Relaxed structures: FePSe3

Hydrostatic pressure was applied to FePSe3. The atoms and the lattice relaxed at each pressure.

FePSe3 (R-3), at 1.5 GPa, relaxed in PBE+D3(BJ) (VASP) (doubtful):
{"group": "R-3", "cell": {"a": 6.175, "c": 16.275}, "sites": [["Fe", "6c", 0, 0, 0.1642], ["P", "6c", 0, 0, 0.4337], ["Se", "18f", 0.0035, 0.6249, 0.4157]]}

FePSe3 (R-3), at 3 GPa, relaxed in PBE+D3(BJ) (VASP) (doubtful):
{"group": "R-3", "cell": {"a": 6.164, "c": 15.941}, "sites": [["Fe", "6c", 0, 0, 0.1643], ["P", "6c", 0, 0, 0.4325], ["Se", "18f", 0.0032, 0.6244, 0.4146]]}

FePSe3 (R-3), at 6 GPa, relaxed in PBE+D3(BJ) (VASP) (doubtful):
{"group": "R-3", "cell": {"a": 6.136, "c": 15.471}, "sites": [["Fe", "6c", 0, 0, 0.1646], ["P", "6c", 0, 0, 0.4309], ["Se", "18f", 0.0026, 0.3789, 0.4129]]}
